Relaxed structures: Si5GeC4

A uniaxial stress strained Si5GeC4 along [100]. Positive strain is tensile. Indices refer to the conventional cell of the ordered crystal (Imm2). The atoms and the rest of the lattice relaxed, so that the only stress is the imposed one.

Si5GeC4 (Imm2), -2% uniaxial strain along [100], relaxed in r2SCAN (VASP):
{"group": "Imm2", "cell": {"a": 3.095, "b": 16.519, "c": 4.608}, "sites": [["C", "4d", 0, 0.1114, 0.2466], ["C", "4d", 0, 0.2932, 0.2428], ["Ge", "2b", 0, 0.5, 0.2365], ["Si", "2a", 0, 0, 0.1044], ["Si", "4d", 0, 0.2016, 0.9856], ["Si", "4d", 0, 0.3807, 0.9796]]}

Si5GeC4 (Imm2), -2% uniaxial strain along [100], relaxed in PBEsol (VASP):
{"group": "Imm2", "cell": {"a": 3.026, "b": 16.736, "c": 4.605}, "sites": [["C", "4d", 0, 0.113, 0.2419], ["C", "4d", 0, 0.2926, 0.2404], ["Ge", "2b", 0, 0.5, 0.2287], ["Si", "2a", 0, 0, 0.1269], ["Si", "4d", 0, 0.202, 0.985], ["Si", "4d", 0, 0.379, 0.9799]]}

Si5GeC4 (Imm2), -1% uniaxial strain along [100], relaxed in r2SCAN (VASP):
{"group": "Imm2", "cell": {"a": 3.127, "b": 16.471, "c": 4.6}, "sites": [["C", "4d", 0, 0.111, 0.2477], ["C", "4d", 0, 0.2933, 0.2435], ["Ge", "2b", 0, 0.5, 0.2386], ["Si", "2a", 0, 0, 0.0993], ["Si", "4d", 0, 0.2014, 0.9857], ["Si", "4d", 0, 0.381, 0.9793]]}

Si5GeC4 (Imm2), -1% uniaxial strain along [100], relaxed in PBEsol (VASP):
{"group": "Imm2", "cell": {"a": 3.057, "b": 16.719, "c": 4.595}, "sites": [["C", "4d", 0, 0.1128, 0.2428], ["C", "4d", 0, 0.2927, 0.2411], ["Ge", "2b", 0, 0.5, 0.2294], ["Si", "2a", 0, 0, 0.125], ["Si", "4d", 0, 0.202, 0.9846], ["Si", "4d", 0, 0.3791, 0.9793]]}

Si5GeC4 (Imm2), +1% uniaxial strain along [100], relaxed in r2SCAN (VASP):
{"group": "Imm2", "cell": {"a": 3.19, "b": 16.422, "c": 4.581}, "sites": [["C", "4d", 0, 0.1105, 0.7509], ["C", "4d", 0, 0.2933, 0.7554], ["Ge", "2b", 0, 0.5, 0.7589], ["Si", "2a", 0, 0, 0.9066], ["Si", "4d", 0, 0.2013, 0.0144], ["Si", "4d", 0, 0.3814, 0.0215]]}

Si5GeC4 (Imm2), +1% uniaxial strain along [100], relaxed in PBEsol (VASP):
{"group": "Imm2", "cell": {"a": 3.119, "b": 16.594, "c": 4.587}, "sites": [["C", "4d", 0, 0.1118, 0.2454], ["C", "4d", 0, 0.2928, 0.2428], ["Ge", "2b", 0, 0.5, 0.2338], ["Si", "2a", 0, 0, 0.1137], ["Si", "4d", 0, 0.2017, 0.9844], ["Si", "4d", 0, 0.3798, 0.9785]]}

Si5GeC4 (Imm2), +2% uniaxial strain along [100], relaxed in r2SCAN (VASP):
{"group": "Imm2", "cell": {"a": 3.222, "b": 16.413, "c": 4.569}, "sites": [["C", "4d", 0, 0.1103, 0.2497], ["C", "4d", 0, 0.2934, 0.245], ["Ge", "2b", 0, 0.5, 0.2419], ["Si", "2a", 0, 0, 0.0918], ["Si", "4d", 0, 0.2012, 0.9855], ["Si", "4d", 0, 0.3814, 0.978]]}

Si5GeC4 (Imm2), +2% uniaxial strain along [100], relaxed in PBEsol (VASP):
{"group": "Imm2", "cell": {"a": 3.15, "b": 16.509, "c": 4.584}, "sites": [["C", "4d", 0, 0.1112, 0.2469], ["C", "4d", 0, 0.2929, 0.2438], ["Ge", "2b", 0, 0.5, 0.237], ["Si", "2a", 0, 0, 0.1059], ["Si", "4d", 0, 0.2015, 0.9846], ["Si", "4d", 0, 0.3803, 0.9782]]}

Si5GeC4 (Imm2), +2% uniaxial strain along [100], other dimensions held, relaxed in r2SCAN (VASP):
{"group": "Imm2", "cell": {"a": 3.222, "b": 16.437, "c": 4.592}, "sites": [["C", "4d", 0, 0.1103, 0.2497], ["C", "4d", 0, 0.2934, 0.2448], ["Ge", "2b", 0, 0.5, 0.242], ["Si", "2a", 0, 0, 0.0915], ["Si", "4d", 0, 0.2012, 0.9856], ["Si", "4d", 0, 0.3815, 0.9782]]}

Si5GeC4 (Imm2), +2% uniaxial strain along [100], other dimensions held, relaxed in PBEsol (VASP):
{"group": "Imm2", "cell": {"a": 3.15, "b": 16.685, "c": 4.587}, "sites": [["C", "4d", 0, 0.1116, 0.7537], ["C", "4d", 0, 0.2929, 0.7568], ["Ge", "2b", 0, 0.5, 0.7651], ["Si", "2a", 0, 0, 0.8911], ["Si", "4d", 0, 0.2017, 0.0151], ["Si", "4d", 0, 0.3801, 0.0212]]}
